Relaxed structures: CdCN2

Superlattices of CdCN2 and SrCN2 were built with (0001) interfaces. Each has n planes of Cd and then n of Sr, and n was varied. Each stands free: its atoms and lattice relaxed, so the two kinds of layer share one in-plane lattice. The two pure crystals are given unstrained, in the same structure.

SrCdC2N4 (R-3m), 1 + 1 superlattice, relaxed in r2SCAN (VASP):
{"group": "R-3m", "cell": {"a": 3.755, "c": 29.798}, "sites": [["C", "6c", 0, 0, 0.2459], ["Cd", "3b", 0, 0, 0.5], ["N", "6c", 0, 0, 0.2044], ["N", "6c", 0, 0, 0.2871], ["Sr", "3a", 0, 0, 0]]}

SrCdC2N4 (R-3m), 2 + 2 superlattice, relaxed in PBEsol (VASP):
{"group": "R-3m", "cell": {"a": 3.732, "c": 59.37}, "sites": [["C", "3a", 0, 0, 0], ["C", "3b", 0, 0, 0.5], ["C", "6c", 0, 0, 0.2458], ["Cd", "6c", 0, 0, 0.1271], ["N", "6c", 0, 0, 0.0208], ["N", "6c", 0, 0, 0.2249], ["N", "6c", 0, 0, 0.2665], ["N", "6c", 0, 0, 0.4791], ["Sr", "6c", 0, 0, 0.3772]]}

SrCdC2N4 (R-3m), 2 + 2 superlattice, relaxed in r2SCAN (VASP):
{"group": "R-3m", "cell": {"a": 3.755, "c": 59.603}, "sites": [["C", "3a", 0, 0, 0], ["C", "3b", 0, 0, 0.5], ["C", "6c", 0, 0, 0.2457], ["Cd", "6c", 0, 0, 0.1271], ["N", "6c", 0, 0, 0.0206], ["N", "6c", 0, 0, 0.225], ["N", "6c", 0, 0, 0.2664], ["N", "6c", 0, 0, 0.4793], ["Sr", "6c", 0, 0, 0.3772]]}
